Relaxed structures: Al4Te2SeS

A uniaxial stress strained Al4Te2SeS along [1-100]. Positive strain is tensile. The atoms and the rest of the lattice relaxed, so that the only stress is the imposed one.

Al4Te2SeS (P3m1), -2% uniaxial strain along [1-100], relaxed in PBE+D3(BJ) (VASP):
{"group": "Cm", "cell": {"a": 6.544, "b": 3.875, "c": 16.531, "beta": 90.01}, "sites": [["Al", "2a", 0.0008, 0, 0.6896], ["Al", "2a", 0.1664, 0.5, 0.3134], ["Al", "2a", 0.1682, 0.5, 0.1589], ["Al", "2a", 0.4976, 0.5, 0.8441], ["S", "2a", 0.1625, 0.5, 0.9001], ["Se", "2a", 0.0041, 0, 0.0909], ["Te", "2a", 0.0032, 0, 0.3985], ["Te", "2a", 0.164, 0.5, 0.6045]]}

Al4Te2SeS (P3m1), -1% uniaxial strain along [1-100], relaxed in PBE+D3(BJ) (VASP):
{"group": "Cm", "cell": {"a": 6.61, "b": 3.864, "c": 16.499, "beta": 90.0}, "sites": [["Al", "2a", 0.0004, 0, 0.6896], ["Al", "2a", 0.1665, 0.5, 0.3134], ["Al", "2a", 0.1675, 0.5, 0.1587], ["Al", "2a", 0.4988, 0.5, 0.8444], ["S", "2a", 0.1646, 0.5, 0.9], ["Se", "2a", 0.002, 0, 0.0909], ["Te", "2a", 0.0016, 0, 0.3982], ["Te", "2a", 0.1653, 0.5, 0.6048]]}

Al4Te2SeS (P3m1), +1% uniaxial strain along [1-100], relaxed in PBE+D3(BJ) (VASP):
{"group": "Cm", "cell": {"a": 6.744, "b": 3.847, "c": 16.424, "beta": 90.01}, "sites": [["Al", "2a", 0.0004, 0, 0.3104], ["Al", "2a", 0.3332, 0, 0.6866], ["Al", "2a", 0.3341, 0, 0.842], ["Al", "2a", 0.4988, 0.5, 0.1549], ["S", "2a", 0.3314, 0, 0.1], ["Se", "2a", 0.0018, 0, 0.9092], ["Te", "2a", 0.0014, 0, 0.6022], ["Te", "2a", 0.3322, 0, 0.3947]]}

Al4Te2SeS (P3m1), +2% uniaxial strain along [1-100], relaxed in PBE+D3(BJ) (VASP):
{"group": "Cm", "cell": {"a": 6.811, "b": 3.839, "c": 16.38, "beta": 90.01}, "sites": [["Al", "2a", 0.0005, 0, 0.3104], ["Al", "2a", 0.3333, 0, 0.6865], ["Al", "2a", 0.3352, 0, 0.8424], ["Al", "2a", 0.4972, 0.5, 0.1545], ["S", "2a", 0.3294, 0, 0.1001], ["Se", "2a", 0.0039, 0, 0.9093], ["Te", "2a", 0.003, 0, 0.6025], ["Te", "2a", 0.3308, 0, 0.3944]]}

Al4Te2SeS (P3m1), +2% uniaxial strain along [1-100], other dimensions held, relaxed in PBE+D3(BJ) (VASP):
{"group": "Cm", "cell": {"a": 6.811, "b": 3.855, "c": 16.463, "beta": 90.0}, "sites": [["Al", "2a", 0.0006, 0, 0.3102], ["Al", "2a", 0.3331, 0, 0.6867], ["Al", "2a", 0.3346, 0, 0.8419], ["Al", "2a", 0.4979, 0.5, 0.1549], ["S", "2a", 0.3304, 0, 0.1009], ["Se", "2a", 0.003, 0, 0.9084], ["Te", "2a", 0.0023, 0, 0.6032], ["Te", "2a", 0.3314, 0, 0.3937]]}
